Crystal record: In2AlGaTe6 (P1)

In2AlGaTe6 was modelled from InGaS3 (Cc; itself made from Ga2S3 by substitution) by replacing 50% of the Ga by Al in an ordered pattern, then replacing S by Te.

PBEsol: plane-wave DFT (VASP), gave the structure
G0W0@PBE: many-body GW (VASP), at the PBEsol geometry
MACE-MPA-0: machine-learned potential, relaxed for itself

Computing times, on virtual CPUs of a shared server
Method | k-points | One run
PBEsol (VASP) | 4×4×4 | not given
mBJ (VASP) | 4×4×4 | not given
PBE0@PBE (GPAW) | 2×2×2 | 1.8 min on 4 CPUs
G0W0@PBE (VASP) | 2×2×2 | not given
MACE-MPA-0 | n/a | under 1 s on 1 CPU
One run is the wall time to compute the 10-atom cell from scratch, at fixed geometry with those k-points, plus any analysis of its bands, orbitals and charges, which differs between methods.

The G0W0@PBE gap is rough, as its k-mesh is coarse. Spin-orbit coupling is left out of the properties listed below, though the crystal holds Te.

The crystal is triclinic (P1). Its primitive cell in POSCAR format:
In2AlGaTe6
1.0
3.2833 -2.4739 -6.1504
3.303 -6.6222 -0.0123
-8.1013 -0.0782 -0.0573
Te Al Ga In
6 1 1 2
Direct
0.7837 0.5519 0.492
0.5531 0.7836 0.9927
0.3936 0.2145 0.4719
0.2137 0.3918 0.9708
0.9384 0.0846 0.0449
0.0817 0.9389 0.5416
0.7321 0.8635 0.3736
0.8657 0.7328 0.874
0.3603 0.5557 0.3695
0.5557 0.3607 0.8711

At 0 K, MACE-MPA-0 finds no imaginary vibration in a supercell of 80 atoms.

Band gap (eV): PBEsol gives 0.59, G0W0@PBE gives 1.30
Formation energy (eV/atom): PBEsol gives −0.279, MACE-MPA-0 gives −0.375
Volume per atom (Å³): PBEsol gives 33.21, MACE-MPA-0 gives 35.66
Bulk modulus (GPa): MACE-MPA-0 gives 21

In PBEsol the gap is direct; the valence edge is mainly Te p. The hybrid PBE0@PBE in the program GPAW disagrees on the band gap, giving 1.99 eV.